Gd2RuNi2B6 (Cmmm)

The starting structure is that of Lu2Ni3B6 (Cmmm), with Lu replaced by Gd, and the Ni on one of its sites replaced by Ru.

VASP relaxed the atoms and the lattice in PBE+U, with PBE PAW potentials (B, Ni_pv, Ru_pv, Gd), a 520 eV cutoff, Gaussian smearing of 0.1 eV, U = 6 eV on Gd f and 5×5×8 k-points along the computed cell's own vectors. The spins are collinear and spin–orbit coupling is left out, so no moment has an orbital part. An atom's moment is the part within a sphere round it, so the atoms' moments needn't add up to the cell's. In a test, a search of spin orders like the one below ended with antiparallel spins for three in four known antiferromagnets, and with parallel ones for seven in eight ferromagnets.

Computing times, on virtual CPUs of a shared server
Method | k-points | Work | Runs | Total CPU time
PBE+U (VASP) | 5×5×8 | 1 cell of 11 atoms, relaxed | 6 | 13 h
A total includes any relaxation, mostly from another method's geometry, and further runs for band edges, spin states, other properties or references, whose cells and meshes can differ.

The PBE+U formation energy is against the pure elements, each relaxed by the same method, and has no fitted corrections. In a test on known compounds, such values lay typically 0.05 eV per atom from measured enthalpies, and over 0.18 in one case of ten. It doesn't show whether the crystal is stable against other compounds.

Net spin moment of the 11-atom cell: PBE+U gives 14.10 μB
Formation energy: PBE+U gives −0.494 eV/atom
Volume: PBE+U gives 11.13 Å³ per atom

In PBE+U the state given has parallel spins, and no gap or one of under 0.1 eV. Its spins started with sizes of 1.5 μB on Ni and 7 μB on Gd. The crystal was first relaxed from a start with the spin of Gd opposed to those of the 3d metals, and two other patterns of signs were then tried at that geometry. The first state is the one given. The nearest other had antiparallel spins that cancel, and lay 2 meV per atom of Gd above it. So small a difference leaves the true order open. The relaxation kept the symmetry of the atoms and their starting spins. Any distortions of under 0.02 Å were then averaged out.

The crystal is orthorhombic, Cmmm (No. 65), with a = 8.055 Å, b = 8.645 Å, c = 3.515 Å. These and the sites are of the conventional cell, and the computed one has 11 atoms.

Element | Site | Position | Spin moment in PBE+U (μB)
B | 4h | 0.3908, 0, 1/2 | −0.02
B | 8q | 0.2407, 0.1480, 1/2 | −0.02
Ni | 4g | 0.2369, 0, 0 | 0.00
Ru | 2d | 0, 0, 1/2 | −0.07
Gd | 4i | 0, 0.2716, 0 | 6.87